Relaxed structures: Ba4Hf3O10

In Ba4Hf3O10, one Ba atom in 8 (9-fold site) was replaced by Sr or Pb. All runs used one cell of 34 atoms, in which the atoms and the lattice relaxed.

Sr substituting for Ba (9-fold site) in Ba4Hf3O10 (I4/mmm), 1 in 8, relaxed in HSE06 (VASP):
34
Lattice="-4.1501 4.1501 0 -4.1499 -4.1499 0 2.0749 2.0749 14.9283" pbc="T T T"
Hf 0 0 0.005
Ba -2.075 -2.075 2.07
O -4.15 0 2.071
O 0 0 2.084
Ba -2.075 2.075 2.07
O -4.15 -2.077 4.155
O -6.227 0 4.155
Hf -4.15 0 4.177
O -2.073 0 4.155
Hf 0 0 4.201
O -4.15 2.077 4.155
Ba -2.075 -2.075 6.111
Ba -2.075 2.075 6.11
O -4.15 0 6.224
O 0 0 6.288
O -2.075 -2.075 8.691
O -2.075 2.075 8.689
Ba -4.15 0 8.825
Sr 0 0 8.901
Hf -2.075 -2.075 10.739
O -2.056 0 10.746
O -4.15 2.094 10.746
Hf -2.075 2.075 10.737
O 0 2.056 10.746
O -2.094 4.15 10.746
O -2.075 -2.075 12.847
O -2.075 2.075 12.844
Ba -4.15 0 12.873
Ba 0 0 12.864
O -2.076 0 14.923
O -4.15 2.074 14.923
Hf -2.075 2.075 14.926
O 0 2.076 14.923
O -2.074 4.15 14.923

Sr substituting for Ba (9-fold site) in Ba4Hf3O10 (I4/mmm), 1 in 8, relaxed in PBEsol (VASP):
34
Lattice="-4.1392 4.1392 0 -4.1392 -4.1392 0 2.0696 2.0696 14.856" pbc="T T T"
Hf 0 0 0.007
Ba -2.07 -2.07 2.062
O -4.139 0 2.066
O 0 0 2.081
Ba -2.07 2.07 2.063
O -4.139 -2.072 4.137
O -6.211 0 4.137
O -2.067 0 4.137
O -4.139 2.072 4.137
Hf -4.139 0 4.163
Hf 0 0 4.19
Ba -2.07 -2.07 6.077
Ba -2.07 2.07 6.076
O -4.139 0 6.214
O 0 0 6.278
O -2.07 -2.07 8.63
O -2.07 2.07 8.628
Ba -4.139 0 8.786
Sr 0 0 8.852
Hf -2.07 -2.07 10.681
O -2.05 0 10.691
O 0 2.05 10.691
O -4.139 2.089 10.691
Hf -2.07 2.07 10.678
O -2.089 4.139 10.691
O -2.07 -2.07 12.781
Ba -4.139 0 12.808
Ba 0 0 12.798
O -2.07 2.07 12.777
O -2.071 0 14.851
O -4.139 2.068 14.851
Hf -2.07 2.07 14.853
O 0 2.071 14.851
O -2.068 4.139 14.851

Sr substituting for Ba (9-fold site) in Ba4Hf3O10 (I4/mmm), 1 in 8, relaxed in r2SCAN (VASP):
34
Lattice="-4.1556 4.1556 0 -4.1556 -4.1556 0 2.0778 2.0778 14.9613" pbc="T T T"
Hf 0 0 0.006
Ba -2.078 -2.078 2.074
O -4.156 0 2.075
O 0 0 2.088
Ba -2.078 2.078 2.074
O -4.156 -2.08 4.16
O -6.236 0 4.16
Hf -4.156 0 4.182
O -2.075 0 4.16
Hf 0 0 4.207
O -4.156 2.08 4.16
Ba -2.078 -2.078 6.124
Ba -2.078 2.078 6.124
O -4.156 0 6.235
O 0 0 6.303
O -2.078 -2.078 8.713
O -2.078 2.078 8.711
Ba -4.156 0 8.843
Sr 0 0 8.923
Hf -2.078 -2.078 10.767
O -2.058 0 10.772
O -4.156 2.098 10.772
Hf -2.078 2.078 10.765
O 0 2.058 10.772
O -2.098 4.156 10.772
O -2.078 -2.078 12.876
Ba -4.156 0 12.9
Ba 0 0 12.893
O -2.078 2.078 12.873
O -2.079 0 14.955
O -4.156 2.076 14.955
Hf -2.078 2.078 14.959
O 0 2.079 14.955
O -2.076 4.156 14.955

Pb substituting for Ba (9-fold site) in Ba4Hf3O10 (I4/mmm), 1 in 8, relaxed in HSE06 (VASP) (doubtful: the result may have an error that comes from the set-up or the analysis):
34
Lattice="-4.1495 4.1565 0.0387 -4.1497 -4.1567 -0.0389 2.0752 2.2177 14.9917" pbc="T T T"
O -4.154 -2.071 -0.013
Hf -4.159 0.007 0.005
Hf -0.018 0.008 0.002
O -4.172 2.087 0.042
O -2.088 0.018 0.062
O -4.194 -0.026 2.087
Ba -6.239 2.069 2.077
Ba -2.088 2.07 2.08
O -4.135 4.156 2.13
O -4.167 -2.11 4.176
O -6.241 -0.031 4.195
Hf -4.166 -0.021 4.188
O -2.088 -0.034 4.154
O -4.163 2.049 4.17
Hf -4.163 4.129 4.216
Ba -6.243 2.07 6.145
Ba -2.086 2.064 6.146
O -4.148 -0.033 6.25
O -4.18 4.039 6.297
O -5.9 2.387 8.762
O -2.427 2.388 8.762
Pb -4.165 3.943 8.775
Ba -4.162 0.151 8.888
Hf -2.092 -1.916 10.795
O -2.154 0.192 10.85
Hf -2.084 2.242 10.834
O -0.013 2.285 10.751
O -2.021 4.348 10.885
O -4.163 2.308 10.996
O -2.155 -1.913 12.882
Ba -4.163 0.164 12.906
Ba -0.014 0.154 12.88
O -2.02 2.252 12.92
O -4.163 2.219 14.962

Pb substituting for Ba (9-fold site) in Ba4Hf3O10 (I4/mmm), 1 in 8, relaxed in PBEsol (VASP) (doubtful: the result may have an error that comes from the set-up or the analysis):
34
Lattice="-4.1391 4.1461 0.0334 -4.1393 -4.1464 -0.0327 2.0683 2.1923 14.9065" pbc="T T T"
O -4.14 -2.066 -0.003
Hf -4.149 0.007 0.003
Hf -0.018 0.008 -0.001
O -4.166 2.082 0.038
O -2.083 0.022 0.09
O -4.207 -0.019 2.082
Ba -6.222 2.066 2.064
Ba -2.083 2.069 2.067
O -4.1 4.142 2.119
O -2.082 -0.031 4.12
O -4.157 -2.099 4.154
O -6.224 -0.023 4.198
Hf -4.155 -0.017 4.173
O -4.148 2.05 4.161
Hf -4.15 4.126 4.195
Ba -6.225 2.075 6.107
Ba -2.082 2.06 6.108
O -4.118 -0.039 6.238
O -4.185 4.05 6.281
O -5.895 2.343 8.693
O -2.413 2.351 8.691
Pb -4.158 3.938 8.726
Ba -4.154 0.139 8.837
Hf -2.092 -1.938 10.724
O -0.016 2.253 10.67
O -2.147 0.161 10.785
Hf -2.08 2.21 10.758
O -2.025 4.307 10.821
O -4.155 2.262 10.946
O -2.175 -1.927 12.809
Ba -4.155 0.139 12.83
Ba -0.016 0.129 12.803
O -1.995 2.222 12.841
O -4.155 2.191 14.856

Pb substituting for Ba (9-fold site) in Ba4Hf3O10 (I4/mmm), 1 in 8, relaxed in r2SCAN (VASP) (doubtful: the result may have an error that comes from the set-up or the analysis):
34
Lattice="-4.1554 4.1618 0.0396 -4.1555 -4.162 -0.0394 2.0774 2.2229 15.018" pbc="T T T"
O -4.162 -2.073 -0.011
Hf -4.166 0.007 0.005
Hf -0.018 0.008 0.002
O -4.177 2.09 0.039
O -2.091 0.017 0.057
O -4.195 -0.022 2.09
Ba -6.248 2.071 2.083
Ba -2.091 2.072 2.086
O -4.145 4.158 2.135
O -4.172 -2.114 4.175
O -6.249 -0.032 4.195
Hf -4.171 -0.022 4.193
O -2.09 -0.035 4.164
O -4.167 2.051 4.181
Hf -4.168 4.134 4.223
Ba -6.254 2.068 6.161
Ba -2.086 2.064 6.161
O -4.16 -0.039 6.261
O -4.179 4.054 6.311
O -5.924 2.396 8.779
O -2.416 2.397 8.778
Pb -4.17 3.966 8.796
Ba -4.17 0.149 8.9
Hf -2.096 -1.917 10.813
O -0.014 2.289 10.777
O -2.152 0.193 10.869
Hf -2.089 2.246 10.853
O -2.033 4.355 10.906
O -4.17 2.305 11.008
O -2.154 -1.91 12.904
Ba -4.17 0.167 12.931
Ba -0.015 0.158 12.903
O -2.031 2.258 12.943
O -4.17 2.226 14.993
